Relaxed structures: Nb3MoRu2

Biaxial strain was applied to Nb3MoRu2 in the (001) plane. Positive strain is tensile. The atoms and the rest of the lattice relaxed, so that the only stress is the imposed one.

Nb3MoRu2 (Cmmm), relaxed in SOGGA (VASP):
{"group": "Cmmm", "cell": {"a": 4.438, "b": 13.344, "c": 3.155}, "sites": [["Mo", "2c", 0, 0.5, 0.5], ["Nb", "2a", 0, 0, 0], ["Nb", "4i", 0, 0.3359, 0], ["Ru", "4j", 0, 0.1696, 0.5]]}

Nb3MoRu2 (Cmmm), relaxed in HSE06 (our DFT code):
{"group": "Cmmm", "cell": {"a": 4.462, "b": 13.43, "c": 3.166}, "sites": [["Mo", "2c", 0, 0.5, 0.5], ["Nb", "2a", 0, 0, 0], ["Nb", "4i", 0, 0.3366, 0], ["Ru", "4j", 0, 0.1695, 0.5]]}

Nb3MoRu2 (Cmmm), -1.5% biaxial strain in the (001) plane, relaxed in r2SCAN (our DFT code):
{"group": "Cmmm", "cell": {"a": 4.417, "b": 13.279, "c": 3.23}, "sites": [["Mo", "2c", 0, 0.5, 0.5], ["Nb", "2a", 0, 0, 0], ["Nb", "4i", 0, 0.3356, 0], ["Ru", "4j", 0, 0.1695, 0.5]]}

Nb3MoRu2 (Cmmm), -1.5% biaxial strain in the (001) plane, relaxed in PBEsol (our DFT code):
{"group": "Cmmm", "cell": {"a": 4.383, "b": 13.183, "c": 3.218}, "sites": [["Mo", "2c", 0, 0.5, 0.5], ["Nb", "2a", 0, 0, 0], ["Nb", "4i", 0, 0.3354, 0], ["Ru", "4j", 0, 0.1695, 0.5]]}

Nb3MoRu2 (Cmmm), -1.5% biaxial strain in the (001) plane, relaxed in SOGGA (VASP):
{"group": "Cmmm", "cell": {"a": 4.372, "b": 13.144, "c": 3.207}, "sites": [["Mo", "2c", 0, 0.5, 0.5], ["Nb", "2a", 0, 0, 0], ["Nb", "4i", 0, 0.3353, 0], ["Ru", "4j", 0, 0.1695, 0.5]]}

Nb3MoRu2 (Cmmm), -1.5% biaxial strain in the (001) plane, relaxed in HSE06 (our DFT code):
{"group": "Cmmm", "cell": {"a": 4.394, "b": 13.222, "c": 3.201}, "sites": [["Mo", "2c", 0, 0.5, 0.5], ["Nb", "2a", 0, 0, 0], ["Nb", "4i", 0, 0.3365, 0], ["Ru", "4j", 0, 0.1694, 0.5]]}

Nb3MoRu2 (Cmmm), -0.75% biaxial strain in the (001) plane, relaxed in r2SCAN (our DFT code):
{"group": "Cmmm", "cell": {"a": 4.45, "b": 13.38, "c": 3.205}, "sites": [["Mo", "2c", 0, 0.5, 0.5], ["Nb", "2a", 0, 0, 0], ["Nb", "4i", 0, 0.3359, 0], ["Ru", "4j", 0, 0.1695, 0.5]]}

Nb3MoRu2 (Cmmm), -0.75% biaxial strain in the (001) plane, relaxed in PBEsol (our DFT code):
{"group": "Cmmm", "cell": {"a": 4.417, "b": 13.283, "c": 3.19}, "sites": [["Mo", "2c", 0, 0.5, 0.5], ["Nb", "2a", 0, 0, 0], ["Nb", "4i", 0, 0.3358, 0], ["Ru", "4j", 0, 0.1696, 0.5]]}

Nb3MoRu2 (Cmmm), -0.75% biaxial strain in the (001) plane, relaxed in SOGGA (VASP):
{"group": "Cmmm", "cell": {"a": 4.405, "b": 13.244, "c": 3.179}, "sites": [["Mo", "2c", 0, 0.5, 0.5], ["Nb", "2a", 0, 0, 0], ["Nb", "4i", 0, 0.3357, 0], ["Ru", "4j", 0, 0.1695, 0.5]]}

Nb3MoRu2 (Cmmm), -0.75% biaxial strain in the (001) plane, relaxed in HSE06 (our DFT code):
{"group": "Cmmm", "cell": {"a": 4.428, "b": 13.322, "c": 3.183}, "sites": [["Mo", "2c", 0, 0.5, 0.5], ["Nb", "2a", 0, 0, 0], ["Nb", "4i", 0, 0.3365, 0], ["Ru", "4j", 0, 0.1695, 0.5]]}

Nb3MoRu2 (Cmmm), +0.75% biaxial strain in the (001) plane, relaxed in r2SCAN (our DFT code):
{"group": "Cmmm", "cell": {"a": 4.518, "b": 13.582, "c": 3.163}, "sites": [["Mo", "2c", 0, 0.5, 0.5], ["Nb", "2a", 0, 0, 0], ["Nb", "4i", 0, 0.3362, 0], ["Ru", "4j", 0, 0.1696, 0.5]]}

Nb3MoRu2 (Cmmm), +0.75% biaxial strain in the (001) plane, relaxed in PBEsol (our DFT code):
{"group": "Cmmm", "cell": {"a": 4.483, "b": 13.484, "c": 3.141}, "sites": [["Mo", "2c", 0, 0.5, 0.5], ["Nb", "2a", 0, 0, 0], ["Nb", "4i", 0, 0.3362, 0], ["Ru", "4j", 0, 0.1697, 0.5]]}

Nb3MoRu2 (Cmmm), +0.75% biaxial strain in the (001) plane, relaxed in SOGGA (VASP):
{"group": "Cmmm", "cell": {"a": 4.472, "b": 13.444, "c": 3.132}, "sites": [["Mo", "2c", 0, 0.5, 0.5], ["Nb", "2a", 0, 0, 0], ["Nb", "4i", 0, 0.336, 0], ["Ru", "4j", 0, 0.1697, 0.5]]}

Nb3MoRu2 (Cmmm), +0.75% biaxial strain in the (001) plane, relaxed in HSE06 (our DFT code):
{"group": "Cmmm", "cell": {"a": 4.495, "b": 13.524, "c": 3.151}, "sites": [["Mo", "2c", 0, 0.5, 0.5], ["Nb", "2a", 0, 0, 0], ["Nb", "4i", 0, 0.3366, 0], ["Ru", "4j", 0, 0.1695, 0.5]]}

Nb3MoRu2 (Cmmm), +1.5% biaxial strain in the (001) plane, relaxed in r2SCAN (our DFT code):
{"group": "Cmmm", "cell": {"a": 4.551, "b": 13.683, "c": 3.144}, "sites": [["Mo", "2c", 0, 0.5, 0.5], ["Nb", "2a", 0, 0, 0], ["Nb", "4i", 0, 0.3362, 0], ["Ru", "4j", 0, 0.1697, 0.5]]}

Nb3MoRu2 (Cmmm), +1.5% biaxial strain in the (001) plane, relaxed in PBEsol (our DFT code):
{"group": "Cmmm", "cell": {"a": 4.517, "b": 13.585, "c": 3.119}, "sites": [["Mo", "2c", 0, 0.5, 0.5], ["Nb", "2a", 0, 0, 0], ["Nb", "4i", 0, 0.3362, 0], ["Ru", "4j", 0, 0.1698, 0.5]]}

Nb3MoRu2 (Cmmm), +1.5% biaxial strain in the (001) plane, relaxed in SOGGA (VASP):
{"group": "Cmmm", "cell": {"a": 4.505, "b": 13.544, "c": 3.111}, "sites": [["Mo", "2c", 0, 0.5, 0.5], ["Nb", "2a", 0, 0, 0], ["Nb", "4i", 0, 0.3361, 0], ["Ru", "4j", 0, 0.1697, 0.5]]}

Nb3MoRu2 (Cmmm), +1.5% biaxial strain in the (001) plane, relaxed in HSE06 (our DFT code):
{"group": "Cmmm", "cell": {"a": 4.528, "b": 13.624, "c": 3.136}, "sites": [["Mo", "2c", 0, 0.5, 0.5], ["Nb", "2a", 0, 0, 0], ["Nb", "4i", 0, 0.3366, 0], ["Ru", "4j", 0, 0.1696, 0.5]]}

Nb3MoRu2 (Cmmm), +1.5% biaxial strain in the (001) plane, other dimensions held, relaxed in r2SCAN (our DFT code):
{"group": "Cmmm", "cell": {"a": 4.551, "b": 13.683, "c": 3.183}, "sites": [["Mo", "2c", 0, 0.5, 0.5], ["Nb", "2a", 0, 0, 0], ["Nb", "4i", 0, 0.3362, 0], ["Ru", "4j", 0, 0.1696, 0.5]]}

Nb3MoRu2 (Cmmm), +1.5% biaxial strain in the (001) plane, other dimensions held, relaxed in PBEsol (our DFT code):
{"group": "Cmmm", "cell": {"a": 4.517, "b": 13.585, "c": 3.164}, "sites": [["Mo", "2c", 0, 0.5, 0.5], ["Nb", "2a", 0, 0, 0], ["Nb", "4i", 0, 0.3362, 0], ["Ru", "4j", 0, 0.1697, 0.5]]}

Nb3MoRu2 (Cmmm), +1.5% biaxial strain in the (001) plane, other dimensions held, relaxed in SOGGA (VASP):
{"group": "Cmmm", "cell": {"a": 4.505, "b": 13.544, "c": 3.155}, "sites": [["Mo", "2c", 0, 0.5, 0.5], ["Nb", "2a", 0, 0, 0], ["Nb", "4i", 0, 0.336, 0], ["Ru", "4j", 0, 0.1696, 0.5]]}

Nb3MoRu2 (Cmmm), +1.5% biaxial strain in the (001) plane, other dimensions held, relaxed in HSE06 (our DFT code):
{"group": "Cmmm", "cell": {"a": 4.528, "b": 13.624, "c": 3.167}, "sites": [["Mo", "2c", 0, 0.5, 0.5], ["Nb", "2a", 0, 0, 0], ["Nb", "4i", 0, 0.3367, 0], ["Ru", "4j", 0, 0.1695, 0.5]]}
